Relaxed structures: PdSeS

Films of PdSeS with (010) faces were cut to different thicknesses. Each has the bulk's composition, and bare surfaces. Indices refer to the conventional cell of the ordered crystal (P212121). The in-plane lattice was held at the bulk's, and all atoms relaxed.

The (010) surface of PdSeS (P212121), 5.8 Å film, relaxed in PBEsol (GPAW):
12
Lattice="7.4145 0 0 0 5.6211 0 0 0 17.2267" pbc="T T F"
S 2.704 0.719 6.387
Se 0.921 3.547 6.352
Pd 2.989 2.76 7.369
Pd 0.787 0.036 7.498
Se 3.994 4.904 7.593
S 7.218 2.086 7.678
S 0.196 4.897 9.549
Se 3.421 2.094 9.633
Pd 6.627 2.847 9.729
Pd 4.426 5.57 9.858
S 4.711 3.53 10.839
Se 6.494 0.737 10.874

The (010) surface of PdSeS (P212121), 8.7 Å film, relaxed in PBEsol (GPAW):
18
Lattice="7.4145 0 0 0 5.6211 0 0 0 20.1109" pbc="T T F"
Se 0.887 3.602 6.305
S 2.794 0.783 6.35
Pd 3.081 2.864 7.207
Pd 0.737 0.142 7.307
Se 4.015 5.028 7.714
S 7.224 2.216 7.753
Se 2.936 2.166 9.516
S 0.649 5.003 9.469
Pd 0.007 2.854 10.005
Pd 3.714 5.577 10.106
Se 6.643 0.644 10.595
S 4.356 3.429 10.642
S 3.517 0.595 12.358
Se 0.308 3.404 12.397
Pd 4.444 2.668 12.804
Pd 6.789 5.568 12.904
S 6.502 2.028 13.761
Se 4.594 4.829 13.806

The (010) surface of PdSeS (P212121), 11.5 Å film, relaxed in PBEsol (GPAW):
24
Lattice="7.4145 0 0 0 5.6211 0 0 0 22.9952" pbc="T T F"
Se 0.921 3.557 6.315
S 2.779 0.744 6.375
Pd 3.124 2.839 7.191
Pd 0.726 0.103 7.31
S 7.2 2.171 7.73
Se 4.09 4.996 7.676
S 0.567 4.947 9.45
Se 3.074 2.115 9.473
Pd 7.399 2.797 9.98
Pd 3.767 5.514 10.07
Se 6.674 0.588 10.747
S 4.382 3.357 10.778
S 3.033 0.547 12.217
Se 0.741 3.398 12.248
Pd 3.647 2.704 12.925
Pd 0.016 5.607 13.015
S 6.848 2.136 13.546
Se 4.34 4.925 13.522
Se 3.324 2.185 15.319
S 0.215 4.982 15.265
Pd 6.688 2.913 15.685
Pd 4.291 0.028 15.805
S 4.635 3.554 16.62
Se 6.494 0.746 16.681
